Relaxed structures: TiNi2Al

One point defect at a time was put into TiNi2Al: Ti vacancy; Ni vacancy; Al-on-Ni antisite. The perfect cell has 32 atoms. Its lattice was held, and the atoms relaxed.

A neutral Ti vacancy in TiNi2Al (Fm-3m), 32-atom cell, relaxed in PBEsol (Quantum ESPRESSO):
{"group": "Fm-3m", "cell": {"a": 11.654}, "sites": [["Al", "8c", 0.25, 0.25, 0.25], ["Al", "24e", 0, 0, 0.2541], ["Ni", "32f", 0.1246, 0.1246, 0.1246], ["Ni", "32f", 0.1266, 0.1266, 0.3734], ["Ti", "4a", 0, 0, 0], ["Ti", "24d", 0, 0.25, 0.25]]}

A neutral Ti vacancy in TiNi2Al (Fm-3m), 32-atom cell, relaxed in PBE (our DFT code):
{"group": "Fm-3m", "cell": {"a": 11.797}, "sites": [["Al", "8c", 0.25, 0.25, 0.25], ["Al", "24e", 0, 0, 0.2538], ["Ni", "32f", 0.1247, 0.1247, 0.1247], ["Ni", "32f", 0.1265, 0.1265, 0.3735], ["Ti", "4a", 0, 0, 0], ["Ti", "24d", 0, 0.25, 0.25]]}

A neutral Ti vacancy in TiNi2Al (Fm-3m), 32-atom cell, relaxed in r2SCAN (our DFT code):
{"group": "Fm-3m", "cell": {"a": 11.694}, "sites": [["Al", "8c", 0.25, 0.25, 0.25], ["Al", "24e", 0, 0, 0.2541], ["Ni", "32f", 0.1247, 0.1247, 0.1247], ["Ni", "32f", 0.1269, 0.1269, 0.3731], ["Ti", "4a", 0, 0, 0], ["Ti", "24d", 0, 0.25, 0.25]]}

A neutral Ni vacancy in TiNi2Al (Fm-3m), 32-atom cell, relaxed in PBEsol (Quantum ESPRESSO):
{"group": "F-43m", "cell": {"a": 11.654}, "sites": [["Al", "16e", 0.1245, 0.3755, 0.3755], ["Al", "16e", 0.126, 0.126, 0.626], ["Ni", "4b", 0, 0, 0.5], ["Ni", "4c", 0.25, 0.25, 0.25], ["Ni", "4d", 0.25, 0.25, 0.75], ["Ni", "24f", 0, 0, 0.2525], ["Ni", "24g", 0.0018, 0.25, 0.75], ["Ti", "16e", 0.1208, 0.1208, 0.8792], ["Ti", "16e", 0.1254, 0.1254, 0.3746]]}

A neutral Ni vacancy in TiNi2Al (Fm-3m), 32-atom cell, relaxed in r2SCAN (our DFT code):
{"group": "F-43m", "cell": {"a": 11.694}, "sites": [["Al", "16e", 0.1251, 0.1251, 0.1251], ["Al", "16e", 0.126, 0.126, 0.626], ["Ni", "4b", 0, 0, 0.5], ["Ni", "4c", 0.25, 0.25, 0.25], ["Ni", "4d", 0.25, 0.25, 0.75], ["Ni", "24f", 0, 0, 0.2521], ["Ni", "24g", 0.002, 0.25, 0.75], ["Ti", "16e", 0.1208, 0.1208, 0.8792], ["Ti", "16e", 0.1253, 0.1253, 0.3747]]}

A neutral Al-on-Ni antisite in TiNi2Al (Fm-3m), 32-atom cell, relaxed in PBEsol (Quantum ESPRESSO):
{"group": "F-43m", "cell": {"a": 11.654}, "sites": [["Al", "4a", 0, 0, 0], ["Al", "16e", 0.1239, 0.1239, 0.6239], ["Al", "16e", 0.1289, 0.1289, 0.1289], ["Ni", "4b", 0, 0, 0.5], ["Ni", "4c", 0.25, 0.25, 0.25], ["Ni", "4d", 0.25, 0.25, 0.75], ["Ni", "24f", 0, 0, 0.2434], ["Ni", "24g", 0.0017, 0.25, 0.25], ["Ti", "16e", 0.1239, 0.1239, 0.3761], ["Ti", "16e", 0.1291, 0.1291, 0.8709]]}

A neutral Al-on-Ni antisite in TiNi2Al (Fm-3m), 32-atom cell, relaxed in PBE (our DFT code):
{"group": "F-43m", "cell": {"a": 11.797}, "sites": [["Al", "4a", 0, 0, 0], ["Al", "16e", 0.1239, 0.1239, 0.6239], ["Al", "16e", 0.1289, 0.1289, 0.1289], ["Ni", "4b", 0, 0, 0.5], ["Ni", "4c", 0.25, 0.25, 0.25], ["Ni", "4d", 0.25, 0.25, 0.75], ["Ni", "24f", 0, 0, 0.2432], ["Ni", "24g", 0.0017, 0.25, 0.25], ["Ti", "16e", 0.1239, 0.1239, 0.3761], ["Ti", "16e", 0.1291, 0.1291, 0.8709]]}

A neutral Al-on-Ni antisite in TiNi2Al (Fm-3m), 32-atom cell, relaxed in r2SCAN (our DFT code):
{"group": "F-43m", "cell": {"a": 11.694}, "sites": [["Al", "4a", 0, 0, 0], ["Al", "16e", 0.1239, 0.1239, 0.6239], ["Al", "16e", 0.1288, 0.1288, 0.1288], ["Ni", "4b", 0, 0, 0.5], ["Ni", "4c", 0.25, 0.25, 0.25], ["Ni", "4d", 0.25, 0.25, 0.75], ["Ni", "24f", 0, 0, 0.243], ["Ni", "24g", 0.0018, 0.25, 0.25], ["Ti", "16e", 0.1239, 0.1239, 0.3761], ["Ti", "16e", 0.1292, 0.1292, 0.8708]]}
